Cubic K2MnI6 from first principles

K2MnI6 was built from K2MnCl6 (Fm-3m) by replacing Cl by I.

How was it computed?
r2SCAN: meta-GGA DFT (our DFT code), gave the structure
HSE06: hybrid DFT (our DFT code), relaxed for itself
PBEsol: plane-wave DFT (VASP), relaxed for itself
PET-OMat-S: machine-learned potential, relaxed for itself

Computing times, on virtual CPUs of a shared Intel Xeon server
Method | k-points | One run
r2SCAN (our DFT code) | 6×6×6 | 1.8 min on 2 CPUs
r2SCAN (VASP) | 6×6×6 | not given
PBEsol (VASP) | 6×6×6 | not given
r2SCAN+rVV10 (our DFT code) | 6×6×6 | 59 s on 2 CPUs
HSE06 (our DFT code) | 6×6×6 | 2.4 min on 16 CPUs
PET-OMat-S | n/a | under 1 s on 1 CPU
PBEsol+DMFT (w2dynamics) | 6×6×6 | not given
One run is the wall time to compute the 9-atom cell from scratch, at fixed geometry with those k-points, plus any analysis of its bands, orbitals and charges, which differs between methods. DMFT's k-points and times are for primitive cells, which can have fewer atoms, and one run covers its bands and all the iterations of its loop.

A machine-learned potential finds that this structure, once disturbed, distorts and gains at least 11 meV per atom. The formation energy's elemental references include the I2 molecule and antiferromagnetic fcc Mn. The spins were started parallel, and another order may lie lower.

Where are the atoms?
data_K2MnI6
_symmetry_space_group_name_H-M 'Fm-3m'
_symmetry_Int_Tables_number 225
_cell_length_a 11.231
_cell_length_b 11.231
_cell_length_c 11.231
_cell_angle_alpha 90
_cell_angle_beta 90
_cell_angle_gamma 90
loop_
_atom_site_label
_atom_site_fract_x
_atom_site_fract_y
_atom_site_fract_z
I1 0 0 0.2421
K1 0.25 0.25 0.25
Mn1 0 0 0

Mn has 6 I at 2.72 Å.

What is known of its stability?
At 0 K, PET-OMat-S finds a vibration that is very soft or unstable.

What does the calculation predict?
Formation energy (eV/atom): r2SCAN gives −1.139, HSE06 gives −0.986, PBEsol gives −0.985, PET-OMat-S gives −0.935
Spin moment per atom (μB): r2SCAN gives 0.35, HSE06 gives 0.33, PBEsol gives 0.35
Volume per atom (Å³): r2SCAN gives 39.35, HSE06 gives 40.54, PBEsol gives 36.63, PET-OMat-S gives 40.57
Bulk modulus (GPa): PET-OMat-S gives 10

It has no band gap in r2SCAN. It has none in HSE06 either. Dynamical mean-field theory (PBEsol+DMFT in w2dynamics; U = 6.8 eV and J = 0.76 eV on Mn d; a static U of 3 eV on I p) describes the paramagnet at 600 K. Such results depend on U and J, and a gap is typically 0.6 eV off. The paramagnet is an insulator, whose states are 1% Mn d just below the gap and 21% just above. It has a gap of about 0.4 eV and unscreened d moments of up to 3.8 μB.